Relaxed structures: GeSiO4

One point defect at a time was put into GeSiO4: O vacancy (next to 2 Ge and 1 Si); Si vacancy; O interstitial. The perfect cell has 24 atoms. Its lattice was held, and the atoms relaxed.

A neutral O vacancy (next to 2 Ge and 1 Si) in GeSiO4 (P-421m), 24-atom cell, relaxed in PBEsol (GPAW):
23
Lattice="-4.3189 4.3189 0 -4.3189 -4.3189 0 4.3189 0 5.5963" pbc="T T T"
Ge -6.436 -0.042 0.711
Ge -2.141 -0.018 0.694
O -3.479 -1.358 0.757
O -5.117 1.327 0.776
O -0.801 1.319 0.757
O -3.487 2.958 0.776
O -2.983 -3.496 2.141
Si -4.261 -2.218 2.097
O -3.031 0.872 2.136
O -5.59 -0.888 2.19
O -1.309 -0.85 2.175
Si -4.312 2.152 2.166
O -3.409 -1.345 3.436
Si -2.225 0.066 3.393
O -0.815 1.25 3.436
O -0.861 -2.996 3.472
O 0.836 -1.299 3.472
Si 2.173 -0.014 3.473
O -2.832 0.672 4.817
O 1.348 0.811 4.832
O -1.324 3.484 4.821
Ge -0.429 -1.73 4.915
Ge 0 2.159 4.883

A neutral Si vacancy in GeSiO4 (P-421m), 24-atom cell, spin-polarized, relaxed in PBEsol (GPAW):
23
Lattice="-4.3189 4.3189 0 -4.3189 -4.3189 0 4.3189 0 5.5963" pbc="T T T"
O -3.492 -1.333 0.741
Ge -2.159 0 0.66
O -0.826 1.333 0.741
Ge -6.478 0 0.802
O -5.149 1.33 0.8
O -3.489 2.989 0.8
O -3.089 -3.39 2.081
Si -4.319 -2.159 2.11
O -5.549 -0.929 2.081
Si -4.319 2.159 2.108
O -1.308 -0.852 2.17
O -3.011 0.852 2.17
O -0.824 -2.983 3.407
O -3.458 -1.298 3.424
O 0.824 -1.336 3.407
O -0.861 1.298 3.424
Si -2.159 0 3.488
O -1.345 -0.814 4.842
O -2.973 0.814 4.842
Ge 0 -2.159 4.865
O 1.289 0.87 4.919
Ge 0 2.159 4.879
O -1.289 3.449 4.919

A neutral O interstitial in GeSiO4 (P-421m), 24-atom cell, relaxed in PBEsol (GPAW):
25
Lattice="-4.3189 4.3189 0 -4.3189 -4.3189 0 4.3189 0 5.5963" pbc="T T T"
Ge -6.453 0.013 0.653
O -0.806 1.291 0.718
O -3.489 2.983 0.707
O -3.443 -1.452 0.771
Ge -2.124 -0.069 0.778
O -5.258 1.465 0.79
O -3.005 -3.522 2.08
Si -4.274 -2.223 2.09
O -5.586 -0.897 2.055
Si -4.247 2.167 2.084
O -1.263 -0.859 2.198
O -2.942 0.877 2.153
O -0.685 -3.061 3.329
Si 2.269 -0.04 3.323
O 0.916 -1.275 3.406
O -3.535 -1.227 3.392
O -0.82 1.304 3.419
Si -2.16 -0.007 3.46
O 1.812 1.209 4.374
Ge 0.023 -2.169 4.837
O -1.315 -0.827 4.796
O -2.944 0.823 4.79
O -1.387 3.532 4.798
Ge -0.094 2.231 4.864
O 0.857 0.587 5.249
